Relaxed structures: Na2Cu2ZrS4

Films of Na2Cu2ZrS4 with (010) faces were cut to different thicknesses. Each has the bulk's composition, and bare surfaces. The in-plane lattice was held at the bulk's, and all atoms relaxed.

The (010) surface of Na2Cu2ZrS4 (C2/m), 3.7 Å film, relaxed in HSE06 (VASP):
18
Lattice="12.8062 0.1118 0 -1.0551 6.9953 0 0 0 14.8433" pbc="T T F"
S 0.278 1.884 5.356
S 11.473 5.223 5.356
Na 10.453 2.499 5.91
Na 1.298 4.608 5.91
Cu 2.133 1.901 6.552
Cu 9.618 5.206 6.552
Zr 0 0 6.783
S 8.08 3.512 6.945
S 3.671 3.595 6.945
S 10.601 0.153 7.898
S 1.15 6.954 7.898
Zr 5.876 3.554 8.06
Cu 3.742 1.652 8.291
Cu 8.009 5.455 8.291
Na 8.229 1.166 8.933
Na 3.522 5.941 8.933
S 5.598 1.669 9.487
S 6.153 5.438 9.487

The (010) surface of Na2Cu2ZrS4 (C2/m), 3.7 Å film, relaxed in PBEsol (Quantum ESPRESSO):
18
Lattice="12.7451 -0.0155 0 -1.1188 6.8885 0 0 0 14.8433" pbc="T T F"
S 0.301 1.882 5.356
S 11.325 4.991 5.356
Na 10.386 2.316 5.922
Na 1.24 4.557 5.922
Cu 2.097 1.856 6.583
Cu 9.53 5.017 6.583
Zr 0 0 6.79
S 8.013 3.374 6.944
S 3.614 3.499 6.944
S 10.546 0.047 7.9
S 1.081 6.826 7.9
Zr 5.813 3.436 8.053
Cu 3.717 1.581 8.261
Cu 7.91 5.292 8.261
Na 8.172 1.105 8.921
Na 3.454 5.768 8.921
S 5.512 1.555 9.487
S 6.114 5.318 9.487

The (010) surface of Na2Cu2ZrS4 (C2/m), 3.7 Å film, relaxed in r2SCAN (VASP):
18
Lattice="12.761 0.0886 0 -1.0638 6.9712 0 0 0 14.8433" pbc="T T F"
S 0.3 1.898 5.363
S 11.397 5.162 5.363
Na 10.412 2.464 5.896
Na 1.285 4.595 5.896
Cu 2.117 1.893 6.577
Cu 9.581 5.166 6.577
Zr 0 0 6.79
S 8.066 3.486 6.948
S 3.631 3.574 6.948
S 10.543 0.133 7.896
S 1.154 6.927 7.896
Zr 5.849 3.53 8.054
Cu 3.732 1.636 8.266
Cu 7.965 5.423 8.266
Na 8.197 1.154 8.947
Na 3.5 5.906 8.947
S 5.548 1.632 9.481
S 6.149 5.428 9.481

The (010) surface of Na2Cu2ZrS4 (C2/m), 5.5 Å film, relaxed in HSE06 (VASP):
27
Lattice="12.8062 0.1118 0 -1.0551 6.9953 0 0 0 16.6866" pbc="T T F"
Na 10.525 3.007 5.326
Na 1.226 4.101 5.326
S 3.771 2.934 5.678
S 7.98 4.173 5.678
S 0.075 1.822 6.501
S 11.677 5.285 6.501
Zr 5.876 3.554 6.656
Cu 2.308 1.545 6.811
Cu 9.443 5.563 6.811
Zr 0 0 8.343
S 10.144 0.269 8.343
Cu 4.339 1.31 8.343
S 6.46 1.866 8.343
Na 10.921 3.135 8.343
Na 0.83 3.972 8.343
S 5.291 5.242 8.343
Cu 7.412 5.797 8.343
S 1.607 6.839 8.343
Cu 2.308 1.545 9.876
Cu 9.443 5.563 9.876
Zr 5.876 3.554 10.03
S 0.075 1.822 10.185
S 11.677 5.285 10.185
S 3.771 2.934 11.008
S 7.98 4.173 11.008
Na 10.525 3.007 11.36
Na 1.226 4.101 11.36

The (010) surface of Na2Cu2ZrS4 (C2/m), 5.5 Å film, relaxed in PBEsol (Quantum ESPRESSO):
27
Lattice="12.7451 -0.0155 0 -1.1188 6.8885 0 0 0 16.6866" pbc="T T F"
Na 10.435 2.799 5.324
Na 1.191 4.074 5.324
S 3.663 2.86 5.752
S 7.963 4.013 5.752
S 0.069 1.8 6.491
S 11.557 5.073 6.491
Zr 5.813 3.436 6.683
Cu 2.245 1.522 6.894
Cu 9.381 5.351 6.894
Zr 0 0 8.343
S 10.078 0.158 8.343
Cu 4.257 1.38 8.343
S 6.387 1.732 8.343
Na 10.808 2.968 8.343
Na 0.818 3.905 8.343
S 5.239 5.141 8.343
Cu 7.369 5.493 8.343
S 1.548 6.715 8.343
Cu 2.245 1.522 9.793
Cu 9.381 5.351 9.793
Zr 5.813 3.436 10.004
S 0.069 1.8 10.195
S 11.557 5.073 10.195
S 3.663 2.86 10.934
S 7.963 4.013 10.934
Na 10.435 2.799 11.362
Na 1.191 4.074 11.362

The (010) surface of Na2Cu2ZrS4 (C2/m), 5.5 Å film, relaxed in r2SCAN (VASP):
27
Lattice="12.761 0.0886 0 -1.0638 6.9712 0 0 0 16.6866" pbc="T T F"
Na 10.493 2.952 5.32
Na 1.204 4.108 5.32
S 3.718 2.924 5.681
S 7.979 4.135 5.681
S 0.108 1.828 6.498
S 11.589 5.232 6.498
Zr 5.849 3.53 6.653
Cu 2.323 1.566 6.864
Cu 9.374 5.494 6.864
Zr 0 0 8.343
S 10.081 0.252 8.343
Cu 4.324 1.319 8.343
S 6.431 1.828 8.343
Na 10.864 3.092 8.343
Na 0.833 3.968 8.343
S 5.266 5.231 8.343
Cu 7.373 5.74 8.343
S 1.616 6.807 8.343
Cu 2.323 1.566 9.823
Cu 9.374 5.494 9.823
Zr 5.849 3.53 10.033
S 0.108 1.828 10.189
S 11.589 5.232 10.189
S 3.718 2.924 11.006
S 7.979 4.135 11.006
Na 10.493 2.952 11.366
Na 1.204 4.108 11.366

The (010) surface of Na2Cu2ZrS4 (C2/m), 7.4 Å film, relaxed in HSE06 (VASP):
36
Lattice="12.8062 0.1118 0 -1.0551 6.9953 0 0 0 18.53" pbc="T T F"
S 3.625 3.309 6.13
S 8.126 3.798 6.13
S -0.072 1.842 6.32
S 11.823 5.266 6.32
Cu 2.107 1.655 6.637
Cu 9.644 5.452 6.637
Na 8.255 1.006 6.741
Na 3.496 6.101 6.741
Zr 5.876 3.554 7.029
Zr 0 0 7.824
Na 10.717 3.085 7.955
Na 1.034 4.022 7.955
S 2.596 0.055 8.273
S 9.156 7.053 8.273
Cu 3.817 2.088 8.386
Cu 7.935 5.019 8.386
S 6.076 1.689 8.492
S 5.675 5.418 8.492
S -0.201 1.865 10.038
S 11.952 5.242 10.038
Cu 2.059 1.466 10.144
Cu 9.692 5.642 10.144
S 3.28 3.499 10.257
S 8.471 3.608 10.257
Na 7.965 0.58 10.575
Na 3.786 6.527 10.575
Zr 5.876 3.554 10.706
Zr 0 0 11.501
Na 10.427 2.659 11.788
Na 1.324 4.448 11.788
Cu 3.768 1.898 11.893
Cu 7.983 5.209 11.893
S 5.947 1.712 12.209
S 5.804 5.395 12.209
S 2.251 0.244 12.4
S 9.5 6.863 12.4

The (010) surface of Na2Cu2ZrS4 (C2/m), 7.4 Å film, relaxed in PBEsol (Quantum ESPRESSO):
36
Lattice="12.7451 -0.0155 0 -1.1188 6.8885 0 0 0 18.53" pbc="T T F"
S 3.544 3.209 6.185
S 8.083 3.664 6.185
S -0.043 1.836 6.338
S 11.669 5.037 6.338
Na 8.173 0.841 6.746
Na 3.453 6.032 6.746
Cu 2.079 1.599 6.756
Cu 9.548 5.274 6.756
Zr 5.813 3.436 7.043
Zr 0 0 7.87
Na 10.629 2.9 7.98
Na 0.998 3.973 7.98
S 2.589 0.004 8.301
S 9.037 6.869 8.301
Cu 3.794 2.041 8.438
Cu 7.833 4.832 8.438
S 5.999 1.563 8.505
S 5.627 5.31 8.505
S -0.186 1.873 10.025
S 11.812 5 10.025
Cu 2.019 1.396 10.092
Cu 9.607 5.477 10.092
S 3.224 3.433 10.229
S 8.403 3.44 10.229
Na 7.93 0.521 10.55
Na 3.697 6.352 10.55
Zr 5.813 3.436 10.66
Zr 0 0 11.487
Cu 3.734 1.837 11.774
Na 10.385 2.58 11.784
Na 1.241 4.293 11.784
Cu 7.892 5.036 11.774
S 5.856 1.6 12.192
S 5.771 5.273 12.192
S 2.27 0.227 12.345
S 9.357 6.646 12.345

The (010) surface of Na2Cu2ZrS4 (C2/m), 7.4 Å film, relaxed in r2SCAN (VASP):
36
Lattice="12.761 0.0886 0 -1.0638 6.9712 0 0 0 18.53" pbc="T T F"
S 3.573 3.301 6.148
S 8.124 3.759 6.148
S -0.026 1.851 6.318
S 11.723 5.209 6.318
Na 8.194 0.952 6.733
Cu 2.119 1.655 6.726
Cu 9.578 5.405 6.726
Na 3.503 6.108 6.733
Zr 5.849 3.53 7.022
Zr 0 0 7.829
Na 10.676 3.033 7.952
Na 1.022 4.027 7.952
S 2.604 0.034 8.286
S 9.093 7.026 8.286
Cu 3.816 2.073 8.441
Cu 7.882 4.986 8.441
S 6.041 1.65 8.488
S 5.656 5.409 8.488
S -0.192 1.879 10.042
S 11.89 5.18 10.042
Cu 2.033 1.457 10.089
Cu 9.664 5.603 10.089
S 3.244 3.496 10.243
S 8.453 3.564 10.243
Na 7.934 0.586 10.578
Na 3.763 6.474 10.578
Zr 5.849 3.53 10.701
Zr 0 0 11.508
Cu 3.729 1.875 11.804
Na 10.415 2.666 11.797
Na 1.282 4.393 11.797
Cu 7.968 5.185 11.804
S 5.874 1.679 12.212
S 5.823 5.381 12.212
S 2.276 0.229 12.382
S 9.421 6.831 12.382
